Relaxed structures: HfZrO4

One point defect at a time was put into HfZrO4: Hf vacancy; Zr interstitial. The perfect cell has 24 atoms. Its lattice was held, and the atoms relaxed.

A neutral Hf vacancy in HfZrO4 (P-4m2), 24-atom cell, spin-polarized, relaxed in r2SCAN (VASP):
{"group": "I-4m2", "cell": {"a": 7.163, "c": 10.4}, "sites": [["Hf", "2d", 0, 0.5, 0.75], ["Hf", "4e", 0, 0, 0.2391], ["O", "8i", 0, 0.2135, 0.1038], ["O", "8i", 0, 0.2145, 0.6103], ["O", "8i", 0, 0.2611, 0.3659], ["O", "8i", 0, 0.2731, 0.8601], ["Zr", "8g", 0.2471, 0.2471, 0]]}

A neutral Zr interstitial in HfZrO4 (P-4m2), 24-atom cell, relaxed in r2SCAN (VASP):
{"group": "I-4m2", "cell": {"a": 7.163, "c": 10.4}, "sites": [["Hf", "2c", 0, 0.5, 0.25], ["Hf", "2d", 0, 0.5, 0.75], ["Hf", "4e", 0, 0, 0.2384], ["O", "8i", 0, 0.2395, 0.3582], ["O", "8i", 0, 0.242, 0.8611], ["O", "8i", 0, 0.2626, 0.1158], ["O", "8i", 0, 0.268, 0.6118], ["Zr", "2b", 0, 0, 0.5], ["Zr", "8g", 0.2374, 0.2374, 0]]}
